Relaxed structures from a DFT study of Ga on Zn's site in ZnSe (F-43m)

They can include metastable forms and reference structures, such as a clean host or a free molecule. Learned potentials proposed many of the starting structures, and made any amorphous part.

A periodic cell (GaSe27Zn26, charge +1), relaxed in r2SCAN:
54
Lattice="-8.4998 0 8.4998 0 8.4998 8.4998 -8.4998 8.4998 0" pbc="T T T"
Zn -2.859 2.862 0.034
Zn -5.652 5.655 0.037
Zn -5.662 2.837 2.837
Zn -2.837 5.665 2.838
Zn -2.848 0.038 2.85
Zn -0.035 2.861 2.857
Zn -8.462 5.653 2.851
Zn -5.647 8.47 2.853
Se -4.249 4.243 4.252
Se -7.08 7.08 4.258
Se -9.91 9.909 4.258
Zn -5.647 0.041 5.647
Zn -8.467 2.86 5.643
Zn -2.856 8.47 5.645
Zn -2.835 2.838 5.664
Zn -11.329 5.679 5.668
Zn -5.662 5.665 5.664
Zn -0.038 5.655 5.651
Zn -8.499 8.501 5.679
Zn -5.674 11.335 5.672
Se -7.084 4.25 7.086
Se -9.917 7.079 7.084
Se -4.255 7.081 7.084
Se -12.742 9.91 7.088
Se -7.081 9.912 7.083
Se -9.913 12.738 7.087
Ga -8.5 0.012 8.498
Zn -5.644 2.86 8.465
Zn -8.499 5.684 8.499
Zn -2.848 5.656 8.465
Zn -11.322 8.503 8.501
Zn -5.678 8.503 8.499
Zn -8.499 11.325 8.5
Se -9.913 4.252 9.914
Se -12.741 7.08 9.918
Se -7.082 7.079 9.918
Se -15.594 9.898 9.907
Se -9.916 9.914 9.918
Se -4.254 9.909 9.914
Se -12.745 12.75 9.918
Se -7.083 12.737 9.917
Se -9.891 15.595 9.898
Zn -5.669 5.679 11.329
Zn -8.501 8.504 11.32
Zn -11.328 11.335 11.325
Se -9.916 7.082 12.744
Se -12.75 9.918 12.75
Se -7.086 9.91 12.744
Se -9.918 12.748 12.747
Se -15.58 12.751 12.754
Se -12.748 15.582 12.75
Se -9.906 9.9 15.594
Se -12.753 12.752 15.581
Se -15.601 15.595 15.604

A periodic cell (GaSe27Zn26, charge -1), relaxed in r2SCAN:
54
Lattice="-8.4998 0 8.4998 0 8.4998 8.4998 -8.4998 8.4998 0" pbc="T T T"
Ga -7.592 7.548 0.901
Se -4.276 4.293 4.223
Se -9.945 9.96 4.233
Se -7.113 7.12 4.25
Zn -2.849 2.894 5.65
Zn -5.694 5.715 5.655
Zn -8.525 8.546 5.652
Se -7.109 4.278 7.052
Se -9.932 7.114 7.067
Se -4.26 7.124 7.058
Se -7.099 9.949 7.067
Se -12.766 9.962 7.055
Se -9.933 12.803 7.07
Zn -5.679 2.905 8.476
Zn -8.514 5.69 8.487
Zn -2.889 5.701 8.497
Zn -11.348 8.546 8.474
Zn -5.674 8.534 8.486
Zn -8.521 11.371 8.479
Se -9.945 4.276 9.893
Se -12.752 7.12 9.884
Se -7.099 7.11 9.903
Se -9.935 9.95 9.902
Se -4.269 9.97 9.887
Se -15.554 10.064 9.942
Se -12.765 12.761 9.916
Se -7.106 12.776 9.888
Se -10.09 15.542 10.019
Zn -8.52 2.902 11.322
Zn -11.345 5.716 11.305
Zn -5.683 5.694 11.319
Zn -8.517 8.535 11.327
Zn -14.167 8.585 11.332
Zn -2.909 8.558 11.34
Zn -11.354 11.364 11.347
Zn -5.697 11.375 11.301
Zn -8.569 14.165 11.362
Se -9.945 7.125 12.741
Se -7.115 9.973 12.73
Se -15.584 12.76 12.74
Se -12.765 15.598 12.734
Se -12.712 9.915 12.786
Se -9.917 12.712 12.8
Zn -8.508 5.7 14.113
Zn -5.658 8.563 14.085
Zn -14.154 11.359 14.147
Zn -11.346 14.182 14.148
Zn -11.234 8.614 14.27
Zn -8.59 11.255 14.271
Se -15.479 15.544 15.403
Se -12.695 12.709 15.577
Se -9.739 9.762 15.765
Zn -11.231 11.254 16.916
Zn -14.133 14.163 16.919

A periodic cell (GaSe27Zn26, atomic moments summing to 0.7 μB), relaxed in r2SCAN:
54
Lattice="-8.4998 0 8.4998 0 8.4998 8.4998 -8.4998 8.4998 0" pbc="T T T"
Zn -2.846 2.852 0.017
Zn -5.671 2.849 2.83
Zn -5.663 8.502 2.837
Zn -2.87 0.013 2.869
Zn -0.016 2.857 2.851
Zn -8.504 5.654 2.851
Se -7.089 7.085 4.248
Se -4.249 4.254 4.25
Se -9.922 9.919 4.253
Zn -5.63 0.013 5.63
Zn -2.83 2.848 5.669
Zn -8.483 2.851 5.655
Zn -11.332 5.667 5.667
Zn -5.664 5.681 5.661
Zn -8.504 8.509 5.667
Zn -2.835 8.497 5.665
Se -7.079 4.259 7.081
Se -9.917 7.08 7.081
Se -4.249 7.083 7.089
Se -12.745 9.919 7.078
Se -7.083 9.916 7.084
Se -9.914 12.756 7.086
Zn -5.648 2.858 8.484
Zn -2.856 5.65 8.501
Zn -14.147 5.654 8.495
Zn -8.5 5.678 8.5
Zn -11.332 8.508 8.495
Zn -5.668 8.508 8.503
Zn -8.501 11.339 8.499
Ga -8.486 16.935 8.513
Se -9.918 4.258 9.92
Se -12.752 7.085 9.911
Se -7.08 7.081 9.919
Se -9.915 9.915 9.917
Se -4.254 9.919 9.923
Se -15.553 9.972 9.945
Se -12.754 12.739 9.924
Se -7.086 12.756 9.913
Se -10.002 15.533 9.994
Zn -11.338 5.681 11.335
Zn -5.668 5.668 11.332
Zn -8.496 8.508 11.331
Zn -11.333 11.334 11.334
Se -7.077 9.918 12.746
Se -15.576 12.739 12.745
Se -9.911 7.083 12.751
Se -12.746 9.908 12.753
Se -9.918 12.737 12.758
Se -12.749 15.563 12.75
Zn -8.499 5.651 14.144
Zn -14.165 11.334 14.166
Se -15.504 15.533 15.499
Se -9.935 9.954 15.567
Se -12.741 12.737 15.58

A periodic cell (GaSe27Zn26, charge -1), relaxed in r2SCAN:
54
Lattice="-8.4998 0 8.4998 0 8.4998 8.4998 -8.4998 8.4998 0" pbc="T T T"
Zn -2.859 5.676 2.851
Zn -5.683 8.495 2.862
Zn -8.546 11.337 2.889
Se -4.269 4.242 4.267
Se -7.104 7.06 4.257
Se -9.954 9.895 4.271
Zn -5.688 5.682 5.682
Zn -8.507 8.499 5.662
Zn -2.865 8.491 5.685
Zn -11.334 11.335 5.685
Zn -5.669 11.33 5.669
Zn -8.527 14.125 5.667
Se -7.101 4.28 7.105
Se -9.929 7.07 7.088
Se -4.262 7.057 7.103
Se -12.728 9.899 7.083
Se -7.091 9.905 7.091
Se -9.943 12.743 7.109
Ga -7.534 0.933 7.546
Zn -8.521 5.675 8.518
Zn -11.339 8.498 8.504
Zn -5.666 8.499 8.505
Zn -14.19 11.326 8.545
Zn -8.506 11.344 8.504
Zn -2.885 11.331 8.542
Zn -5.67 14.128 8.517
Zn -11.282 14.238 8.588
Se -9.83 15.669 9.829
Se -9.942 4.249 9.942
Se -12.769 7.076 9.924
Se -7.087 7.067 9.93
Se -9.926 9.907 9.925
Se -12.737 12.749 9.913
Se -7.108 12.746 9.94
Se -4.273 9.896 9.954
Se -15.598 9.941 10.054
Zn -8.508 8.495 11.334
Zn -11.34 11.343 11.345
Zn -5.69 11.335 11.331
Zn -14.162 14.149 11.336
Zn -8.592 14.234 11.281
Zn -11.27 16.925 11.264
Se -7.084 9.894 12.724
Se -9.905 12.742 12.748
Se -12.716 15.559 12.72
Se -9.928 7.073 12.765
Se -12.748 9.906 12.753
Se -15.592 12.734 12.753
Zn -14.146 16.944 14.141
Zn -8.542 11.31 14.199
Zn -11.335 14.146 14.162
Se -15.536 15.434 15.529
Se -10.046 9.919 15.612
Se -12.748 12.732 15.593

A periodic cell (GaSe64Zn63, charge +1), relaxed in r2SCAN:
128
Lattice="-11.333 0 11.333 0 11.333 11.333 -11.333 11.333 0" pbc="T T T"
Zn -2.862 2.863 0.037
Zn -5.668 5.669 0.006
Zn -8.478 8.479 0.038
Zn -5.676 2.842 2.842
Zn -8.491 5.658 2.842
Zn -2.842 5.677 2.842
Zn -5.658 8.492 2.842
Zn -2.857 0.039 2.857
Zn -0.037 2.862 2.861
Zn -11.295 8.477 2.857
Zn -8.476 11.298 2.858
Se -4.25 4.248 4.251
Se -7.081 7.079 4.252
Se -9.915 9.915 4.262
Se -12.747 12.747 4.262
Zn -5.666 0.007 5.666
Zn -8.491 2.842 5.657
Zn -2.841 2.842 5.676
Zn -11.326 5.668 5.665
Zn -5.666 5.666 5.667
Zn -0.007 5.669 5.668
Zn -14.164 8.505 5.672
Zn -8.49 8.491 5.676
Zn -2.843 8.492 5.657
Zn -11.332 11.333 5.689
Zn -5.667 11.328 5.666
Zn -8.502 14.166 5.674
Se -7.082 4.248 7.083
Se -9.917 7.083 7.085
Se -4.25 7.08 7.083
Se -12.75 9.914 7.087
Se -7.084 9.915 7.085
Se -15.581 12.746 7.085
Se -9.914 12.75 7.088
Se -12.748 15.58 7.085
Zn -8.474 0.04 8.474
Zn -5.657 2.842 8.491
Zn -11.296 2.862 8.472
Zn -14.165 5.677 8.501
Zn -8.491 5.677 8.491
Zn -2.842 5.658 8.491
Zn -16.994 8.505 8.502
Zn -11.33 8.504 8.503
Zn -5.675 8.491 8.491
Zn -0.039 8.478 8.477
Zn -14.163 11.337 8.503
Zn -8.503 11.331 8.503
Zn -2.86 11.298 8.473
Zn -11.336 14.164 8.503
Zn -5.675 14.166 8.502
Zn -8.503 16.996 8.503
Se -9.917 4.26 9.917
Se -12.751 7.086 9.916
Se -7.084 7.083 9.918
Se -15.579 9.914 9.916
Se -9.917 9.916 9.917
Se -4.261 9.916 9.916
Se -18.404 12.748 9.918
Se -12.749 12.748 9.917
Se -7.087 12.75 9.915
Se -15.581 15.58 9.918
Se -9.915 15.577 9.915
Se -12.749 18.403 9.918
Ga -11.333 0.006 11.332
Zn -8.472 2.862 11.296
Zn -11.333 5.69 11.333
Zn -5.665 5.669 11.327
Zn -14.164 8.504 11.336
Zn -8.503 8.504 11.33
Zn -2.856 8.478 11.295
Zn -16.978 11.334 11.334
Zn -11.333 11.334 11.333
Zn -5.689 11.334 11.332
Zn -14.163 14.164 11.33
Zn -8.503 14.164 11.336
Zn -11.333 16.979 11.333
Se -12.749 4.26 12.749
Se -15.582 7.083 12.749
Se -12.749 9.916 12.749
Se -21.258 12.739 12.742
Se -9.917 12.748 12.749
Se -4.261 12.747 12.748
Se -7.084 15.579 12.749
Se -9.916 18.403 12.75
Se -12.736 21.259 12.738
Se -9.915 7.086 12.751
Se -18.405 9.916 12.751
Se -7.087 9.914 12.751
Se -15.579 12.75 12.752
Se -18.419 15.579 12.753
Se -12.751 15.577 12.751
Se -15.578 18.42 12.751
Zn -8.502 5.676 14.164
Zn -11.336 8.504 14.163
Zn -5.672 8.504 14.164
Zn -14.164 11.331 14.163
Zn -8.503 11.337 14.163
Zn -16.992 14.166 14.164
Zn -11.33 14.164 14.163
Zn -14.164 16.996 14.163
Se -12.749 7.083 15.582
Se -15.582 9.916 15.582
Se -9.916 9.914 15.579
Se -12.751 12.75 15.579
Se -7.084 12.746 15.581
Se -18.42 12.752 15.58
Se -21.246 15.579 15.58
Se -15.582 15.583 15.582
Se -9.917 15.58 15.582
Se -18.416 18.417 15.583
Se -12.751 18.42 15.579
Se -15.578 21.248 15.579
Zn -8.502 8.504 16.994
Zn -11.334 11.334 16.977
Zn -14.165 14.166 16.991
Zn -17 17.003 16.999
Se -12.75 9.916 18.405
Se -9.918 12.748 18.405
Se -15.58 12.752 18.419
Se -18.417 15.584 18.417
Se -12.753 15.579 18.419
Se -21.248 18.42 18.421
Se -15.583 18.417 18.416
Se -18.42 21.247 18.42
Se -15.58 15.58 21.246
Se -18.421 18.42 21.249
Se -12.742 12.74 21.257
Se -21.261 21.26 21.262

A periodic cell (GaSe64Zn63, charge -1), relaxed in r2SCAN:
128
Lattice="-11.333 0 11.333 0 11.333 11.333 -11.333 11.333 0" pbc="T T T"
Ga -10.422 10.402 0.907
Zn -5.662 2.834 2.828
Se -4.253 4.258 4.25
Se -7.085 7.087 4.246
Se -12.755 12.756 4.25
Se -9.918 9.915 4.284
Zn -8.504 2.834 5.67
Zn -2.831 2.841 5.662
Zn -11.335 5.634 5.7
Zn -5.667 5.68 5.665
Zn -8.502 8.504 5.676
Zn -16.996 11.331 5.668
Zn -11.339 11.339 5.669
Se -7.082 4.258 7.079
Se -9.916 7.078 7.087
Se -4.25 7.091 7.082
Se -12.754 9.916 7.085
Se -7.079 9.916 7.087
Se -15.585 12.759 7.08
Se -9.917 12.752 7.086
Se -12.754 15.59 7.082
Zn -5.669 2.842 8.5
Zn -8.507 5.666 8.504
Zn -2.829 5.684 8.502
Zn -11.336 8.497 8.498
Zn -5.663 8.511 8.506
Zn -14.172 11.337 8.492
Zn -8.495 11.338 8.499
Zn -11.334 14.175 8.493
Se -9.922 4.252 9.899
Se -12.748 7.077 9.917
Se -7.078 7.078 9.918
Se -15.578 9.916 9.91
Se -9.915 9.915 9.916
Se -4.25 9.923 9.901
Se -7.077 12.746 9.919
Se -18.413 12.758 9.909
Se -12.751 12.752 9.913
Se -15.583 15.591 9.911
Se -9.916 15.579 9.912
Se -12.75 18.424 9.915
Zn -8.483 2.884 11.324
Zn -16.964 5.634 11.33
Zn -11.328 5.651 11.337
Zn -14.166 8.497 11.328
Zn -8.495 8.497 11.336
Zn -2.884 8.485 11.329
Zn -16.996 11.339 11.324
Zn -11.333 11.336 11.332
Zn -5.649 11.329 11.339
Zn -14.172 14.175 11.331
Zn -8.494 14.17 11.33
Zn -16.999 16.998 11.341
Zn -11.335 17 11.329
Se -12.766 4.252 12.744
Se -15.578 7.078 12.749
Se -18.38 9.915 12.746
Se -15.579 12.752 12.747
Se -4.253 12.767 12.746
Se -12.752 15.579 12.748
Se -9.913 7.078 12.753
Se -12.749 9.915 12.75
Se -7.08 9.913 12.754
Se -9.914 12.75 12.751
Se -21.189 12.903 12.807
Se -18.392 15.594 12.762
Se -7.076 15.579 12.751
Se -15.6 18.388 12.764
Se -9.912 18.38 12.751
Se -12.916 21.178 12.833
Zn -11.34 2.883 14.181
Zn -14.161 5.666 14.159
Zn -16.989 8.505 14.162
Zn -11.329 8.497 14.17
Zn -14.167 11.339 14.169
Zn -8.494 11.334 14.172
Zn -2.889 11.347 14.191
Zn -19.825 11.371 14.172
Zn -16.996 14.165 14.177
Zn -11.335 14.17 14.171
Zn -19.827 16.995 14.171
Zn -14.169 16.992 14.178
Zn -8.501 16.991 14.164
Zn -16.998 19.828 14.173
Zn -11.37 19.814 14.188
Se -12.747 7.078 15.587
Se -15.578 9.915 15.586
Se -9.912 9.913 15.586
Se -18.384 12.743 15.613
Se -12.746 12.746 15.588
Se -7.077 12.751 15.587
Se -21.235 15.593 15.606
Se -15.574 15.567 15.599
Se -9.914 15.579 15.589
Se -18.408 18.403 15.59
Se -12.753 18.375 15.622
Se -15.599 21.236 15.609
Zn -14.158 8.511 17.002
Zn -16.97 11.335 17.028
Zn -11.326 11.329 17.017
Zn -19.82 14.165 17.002
Zn -14.161 14.159 17.028
Zn -22.657 16.998 16.999
Zn -16.992 16.989 17.005
Zn -19.825 19.828 17
Zn -14.169 19.822 17.007
Se -12.764 9.923 18.415
Se -15.556 12.729 18.441
Se -9.919 12.768 18.411
Se -18.399 15.567 18.424
Se -12.733 15.553 18.443
Se -21.234 18.388 18.398
Se -15.573 18.393 18.425
Se -18.387 21.236 18.396
Zn -11.336 8.486 19.782
Zn -8.47 11.35 19.773
Zn -16.97 14.159 19.838
Zn -19.82 16.992 19.828
Zn -14.159 16.97 19.838
Zn -16.991 19.822 19.827
Zn -14.08 11.404 19.919
Zn -11.4 14.081 19.92
Se -21.161 21.179 21.08
Se -18.374 18.374 21.244
Se -15.555 15.552 21.264
Se -12.624 12.625 21.375
Zn -14.079 14.081 22.6
Zn -19.807 19.813 22.625

A periodic cell (GaSe64Zn63, atomic moments summing to 0.7 μB), relaxed in r2SCAN:
128
Lattice="-11.333 0 11.333 0 11.333 11.333 -11.333 11.333 0" pbc="T T T"
Zn -2.852 2.852 0.013
Zn -5.661 5.661 0.003
Zn -5.675 2.842 2.836
Zn -8.5 5.67 2.833
Zn -8.484 11.334 2.848
Zn -2.877 0.006 2.876
Zn -0.012 2.859 2.858
Zn -11.337 8.471 2.865
Se -4.25 4.251 4.25
Se -7.084 7.085 4.249
Se -9.918 9.916 4.248
Se -12.756 12.75 4.256
Zn -5.667 0.003 5.667
Zn -8.497 2.841 5.659
Zn -2.837 2.841 5.673
Zn -11.33 5.661 5.672
Zn -5.667 5.671 5.666
Zn -0.003 5.662 5.662
Zn -8.5 8.503 5.667
Zn -11.337 11.334 5.67
Zn -5.665 11.33 5.668
Zn -8.5 14.166 5.667
Se -7.083 4.251 7.083
Se -9.918 7.084 7.082
Se -4.25 7.085 7.083
Se -12.753 9.912 7.082
Se -7.085 9.916 7.084
Se -15.584 12.749 7.082
Se -9.917 12.747 7.083
Se -12.749 15.583 7.086
Zn -8.457 0.006 8.456
Zn -5.66 2.841 8.496
Zn -11.321 2.852 8.482
Zn -14.164 5.663 8.502
Zn -8.498 5.676 8.496
Zn -2.835 5.669 8.498
Zn -11.334 8.502 8.499
Zn -5.67 8.502 8.498
Zn -14.168 11.335 8.498
Zn -8.502 11.334 8.501
Zn -2.845 11.33 8.488
Zn -11.334 14.167 8.5
Zn -5.665 14.164 8.501
Se -9.913 4.254 9.914
Se -12.75 7.081 9.916
Se -7.082 7.083 9.918
Se -15.584 9.912 9.913
Se -9.917 9.913 9.918
Se -4.251 9.914 9.918
Se -12.75 12.746 9.916
Se -7.083 12.746 9.918
Se -18.41 12.751 9.91
Se -15.58 15.583 9.917
Se -9.915 15.581 9.915
Se -12.749 18.417 9.917
Zn -8.475 2.859 11.321
Zn -11.333 5.672 11.333
Zn -5.671 5.662 11.33
Zn -19.801 8.471 11.33
Zn -14.167 8.502 11.332
Zn -8.5 8.501 11.334
Zn -2.869 8.468 11.333
Zn -16.997 11.335 11.33
Zn -11.333 11.334 11.333
Zn -5.671 11.334 11.336
Zn -14.167 14.168 11.332
Zn -8.501 14.167 11.333
Zn -11.334 16.998 11.332
Ga -11.324 22.617 11.342
Se -15.584 7.084 12.748
Se -18.417 9.915 12.748
Se -12.749 9.913 12.749
Se -15.583 12.747 12.749
Se -7.087 15.584 12.749
Se -9.918 18.419 12.748
Se -12.752 4.255 12.753
Se -9.915 7.08 12.752
Se -7.082 9.911 12.754
Se -9.915 12.746 12.751
Se -21.205 12.809 12.794
Se -4.257 12.75 12.756
Se -18.408 15.586 12.754
Se -12.751 15.581 12.751
Se -15.601 18.392 12.758
Se -12.84 21.178 12.834
Zn -14.17 5.676 14.169
Zn -8.501 5.664 14.165
Zn -16.999 8.503 14.166
Zn -11.332 8.502 14.166
Zn -14.165 11.334 14.165
Zn -8.498 11.334 14.168
Zn -16.999 14.166 14.166
Zn -11.333 14.167 14.166
Zn -14.171 16.993 14.171
Zn -17.003 19.827 14.17
Se -12.749 7.083 15.584
Se -15.582 9.916 15.581
Se -9.912 9.911 15.585
Se -18.406 12.748 15.593
Se -12.748 12.746 15.583
Se -7.082 12.748 15.585
Se -21.245 15.586 15.591
Se -15.584 15.572 15.587
Se -9.917 15.583 15.58
Se -18.417 18.405 15.582
Se -12.756 18.392 15.602
Se -15.602 21.236 15.603
Zn -14.168 8.502 16.997
Zn -11.33 11.334 16.996
Zn -14.165 14.164 17.001
Zn -16.999 16.996 17
Zn -19.829 19.828 16.996
Zn -14.171 19.828 17.003
Se -12.748 9.914 18.415
Se -15.588 12.747 18.411
Se -9.91 12.75 18.41
Se -18.412 15.572 18.415
Se -12.752 15.582 18.413
Se -21.242 18.392 18.398
Se -15.58 18.404 18.419
Se -18.396 21.236 18.397
Zn -11.333 8.469 19.798
Zn -19.828 16.993 19.828
Zn -16.995 19.827 19.828
Se -12.784 12.793 21.216
Se -15.587 15.582 21.248
Se -18.397 18.392 21.243
Se -21.165 21.178 21.16

A periodic cell (GaSe27Zn26, charge +1), relaxed in HSE06:
54
Lattice="-8.4998 0 8.4998 0 8.4998 8.4998 -8.4998 8.4998 0" pbc="T T T"
Zn -2.859 2.862 0.034
Zn -5.652 5.655 0.037
Zn -5.662 2.837 2.837
Zn -2.837 5.665 2.838
Zn -2.848 0.038 2.85
Zn -0.035 2.861 2.857
Zn -8.462 5.653 2.851
Zn -5.647 8.47 2.853
Se -4.249 4.243 4.252
Se -7.08 7.08 4.258
Se -9.91 9.909 4.258
Zn -5.647 0.041 5.647
Zn -8.467 2.86 5.643
Zn -2.856 8.47 5.645
Zn -2.835 2.838 5.664
Zn -11.329 5.679 5.668
Zn -5.662 5.665 5.664
Zn -0.038 5.655 5.651
Zn -8.499 8.501 5.679
Zn -5.674 11.335 5.672
Se -7.084 4.25 7.086
Se -9.917 7.079 7.084
Se -4.255 7.081 7.084
Se -12.742 9.91 7.088
Se -7.081 9.912 7.083
Se -9.913 12.738 7.087
Ga -8.5 0.012 8.498
Zn -5.644 2.86 8.465
Zn -8.499 5.684 8.499
Zn -2.848 5.656 8.465
Zn -11.322 8.503 8.501
Zn -5.678 8.503 8.499
Zn -8.499 11.325 8.5
Se -9.913 4.252 9.914
Se -12.741 7.08 9.918
Se -7.082 7.079 9.918
Se -15.594 9.898 9.907
Se -9.916 9.914 9.918
Se -4.254 9.909 9.914
Se -12.745 12.75 9.918
Se -7.083 12.737 9.917
Se -9.891 15.595 9.898
Zn -5.669 5.679 11.329
Zn -8.501 8.504 11.32
Zn -11.328 11.335 11.325
Se -9.916 7.082 12.744
Se -12.75 9.918 12.75
Se -7.086 9.91 12.744
Se -9.918 12.748 12.747
Se -15.58 12.751 12.754
Se -12.748 15.582 12.75
Se -9.906 9.9 15.594
Se -12.753 12.752 15.581
Se -15.601 15.595 15.604

A periodic cell (GaSe27Zn26, charge -1), relaxed in HSE06:
54
Lattice="-8.4998 0 8.4998 0 8.4998 8.4998 -8.4998 8.4998 0" pbc="T T T"
Ga -7.604 7.572 0.891
Se -4.273 4.295 4.227
Se -9.943 9.96 4.237
Se -7.114 7.123 4.253
Zn -2.847 2.894 5.651
Zn -5.691 5.719 5.654
Zn -8.528 8.545 5.655
Se -7.106 4.282 7.051
Se -9.934 7.108 7.067
Se -4.262 7.122 7.06
Se -7.097 9.947 7.066
Se -12.763 9.962 7.054
Se -9.931 12.799 7.07
Zn -5.68 2.902 8.474
Zn -8.513 5.691 8.487
Zn -2.885 5.7 8.491
Zn -11.346 8.547 8.471
Zn -5.674 8.533 8.487
Zn -8.521 11.368 8.479
Se -9.948 4.283 9.895
Se -12.747 7.12 9.882
Se -7.098 7.11 9.904
Se -9.934 9.948 9.902
Se -4.273 9.967 9.891
Se -15.552 10.067 9.945
Se -12.763 12.762 9.913
Se -7.106 12.767 9.89
Se -10.089 15.542 10.01
Zn -8.525 2.9 11.318
Zn -11.346 5.719 11.308
Zn -5.685 5.691 11.319
Zn -8.515 8.534 11.328
Zn -14.163 8.587 11.334
Zn -2.903 8.56 11.337
Zn -11.353 11.362 11.345
Zn -5.694 11.375 11.306
Zn -8.569 14.163 11.363
Se -9.94 7.121 12.739
Se -7.11 9.969 12.728
Se -15.589 12.759 12.739
Se -12.766 15.601 12.731
Se -12.711 9.917 12.789
Se -9.921 12.71 12.802
Zn -8.511 5.699 14.116
Zn -5.661 8.562 14.092
Zn -14.154 11.361 14.148
Zn -11.35 14.182 14.146
Zn -11.236 8.606 14.265
Zn -8.582 11.255 14.269
Se -15.486 15.542 15.407
Se -12.692 12.708 15.578
Se -9.748 9.766 15.752
Zn -11.231 11.254 16.921
Zn -14.132 14.16 16.923

A periodic cell (GaSe27Zn26, net moment 1 μB), relaxed in HSE06:
54
Lattice="-8.4998 0 8.4998 0 8.4998 8.4998 -8.4998 8.4998 0" pbc="T T T"
Zn -2.833 2.841 0.012
Zn -5.676 2.859 2.826
Zn -0.014 2.854 2.844
Zn -2.879 0.02 2.874
Se -4.248 4.258 4.246
Se -7.093 7.088 4.246
Se -9.924 9.924 4.253
Zn -5.625 0.02 5.621
Zn -8.483 2.842 5.669
Zn -2.83 2.856 5.669
Zn -11.327 5.662 5.672
Zn -5.667 5.686 5.658
Zn -8.507 8.513 5.666
Zn -2.828 8.499 5.676
Zn -5.663 11.329 5.668
Se -7.078 4.263 7.082
Se -9.915 7.084 7.082
Se -4.253 7.082 7.091
Se -12.744 9.922 7.077
Se -7.088 9.917 7.088
Se -9.913 12.766 7.085
Zn -5.655 2.855 8.485
Zn -14.144 5.658 8.485
Zn -8.503 5.676 8.5
Zn -2.863 5.652 8.507
Zn -11.332 8.512 8.494
Zn -5.668 8.512 8.504
Zn -8.503 11.347 8.498
Ga -8.475 16.9 8.527
Se -9.922 4.258 9.921
Se -12.754 7.09 9.907
Se -7.08 7.08 9.914
Se -9.912 9.916 9.915
Se -4.256 9.926 9.923
Se -15.555 9.97 9.942
Se -12.758 12.734 9.925
Se -7.089 12.768 9.909
Se -10.025 15.526 10.014
Zn -11.338 5.689 11.332
Zn -5.672 5.667 11.331
Zn -14.166 8.508 11.334
Zn -8.494 8.508 11.328
Zn -11.332 11.331 11.335
Zn -8.514 14.156 11.355
Se -7.08 9.923 12.743
Se -15.576 12.732 12.745
Se -9.91 7.088 12.75
Se -12.741 9.902 12.756
Se -9.915 12.727 12.765
Se -12.747 15.555 12.753
Zn -8.493 5.656 14.138
Se -15.486 15.529 15.477
Se -9.915 9.932 15.582
Se -12.736 12.728 15.584

A periodic cell (GaSe27Zn26, charge +1), relaxed in DD-RSH-CAM:
54
Lattice="-8.4998 0 8.4998 0 8.4998 8.4998 -8.4998 8.4998 0" pbc="T T T"
Zn -2.859 2.862 0.034
Zn -5.652 5.655 0.037
Zn -5.662 2.837 2.837
Zn -2.837 5.665 2.838
Zn -2.848 0.038 2.85
Zn -0.035 2.861 2.857
Zn -8.462 5.653 2.851
Zn -5.647 8.47 2.853
Se -4.249 4.243 4.252
Se -7.08 7.08 4.258
Se -9.91 9.909 4.258
Zn -5.647 0.041 5.647
Zn -8.467 2.86 5.643
Zn -2.856 8.47 5.645
Zn -2.835 2.838 5.664
Zn -11.329 5.679 5.668
Zn -5.662 5.665 5.664
Zn -0.038 5.655 5.651
Zn -8.499 8.501 5.679
Zn -5.674 11.335 5.672
Se -7.084 4.25 7.086
Se -9.917 7.079 7.084
Se -4.255 7.081 7.084
Se -12.742 9.91 7.088
Se -7.081 9.912 7.083
Se -9.913 12.738 7.087
Ga -8.5 0.012 8.498
Zn -5.644 2.86 8.465
Zn -8.499 5.684 8.499
Zn -2.848 5.656 8.465
Zn -11.322 8.503 8.501
Zn -5.678 8.503 8.499
Zn -8.499 11.325 8.5
Se -9.913 4.252 9.914
Se -12.741 7.08 9.918
Se -7.082 7.079 9.918
Se -15.594 9.898 9.907
Se -9.916 9.914 9.918
Se -4.254 9.909 9.914
Se -12.745 12.75 9.918
Se -7.083 12.737 9.917
Se -9.891 15.595 9.898
Zn -5.669 5.679 11.329
Zn -8.501 8.504 11.32
Zn -11.328 11.335 11.325
Se -9.916 7.082 12.744
Se -12.75 9.918 12.75
Se -7.086 9.91 12.744
Se -9.918 12.748 12.747
Se -15.58 12.751 12.754
Se -12.748 15.582 12.75
Se -9.906 9.9 15.594
Se -12.753 12.752 15.581
Se -15.601 15.595 15.604

A periodic cell (GaSe27Zn26, charge -1), relaxed in DD-RSH-CAM:
54
Lattice="-8.4998 0 8.4998 0 8.4998 8.4998 -8.4998 8.4998 0" pbc="T T T"
Ga -7.612 7.581 0.883
Se -4.273 4.295 4.227
Se -9.942 9.961 4.238
Se -7.116 7.125 4.252
Zn -2.847 2.895 5.652
Zn -5.692 5.72 5.652
Zn -8.528 8.544 5.657
Se -7.109 4.282 7.045
Se -9.934 7.107 7.067
Se -4.261 7.126 7.054
Se -7.096 9.948 7.066
Se -12.762 9.963 7.055
Se -9.93 12.8 7.071
Zn -5.685 2.898 8.469
Zn -8.513 5.688 8.487
Zn -2.883 5.704 8.488
Zn -11.344 8.546 8.472
Zn -5.672 8.533 8.486
Zn -8.521 11.366 8.479
Se -9.953 4.283 9.892
Se -12.748 7.123 9.88
Se -7.099 7.111 9.904
Se -9.934 9.949 9.904
Se -4.272 9.973 9.887
Se -15.568 10.057 9.929
Se -12.762 12.762 9.909
Se -7.108 12.768 9.888
Se -10.078 15.558 9.995
Zn -8.529 2.896 11.314
Zn -11.347 5.72 11.308
Zn -5.685 5.689 11.319
Zn -8.516 8.534 11.33
Zn -14.167 8.586 11.331
Zn -2.901 8.565 11.332
Zn -11.353 11.362 11.347
Zn -5.695 11.376 11.305
Zn -8.568 14.164 11.36
Se -9.946 7.126 12.741
Se -7.115 9.976 12.729
Se -15.593 12.759 12.74
Se -12.767 15.604 12.731
Se -12.708 9.911 12.792
Se -9.915 12.707 12.806
Zn -8.515 5.703 14.119
Zn -5.665 8.568 14.095
Zn -14.152 11.361 14.147
Zn -11.35 14.181 14.146
Zn -11.223 8.611 14.278
Zn -8.589 11.242 14.282
Se -15.501 15.558 15.418
Se -12.688 12.705 15.583
Se -9.713 9.729 15.788
Zn -11.217 11.241 16.915
Zn -14.136 14.162 16.924
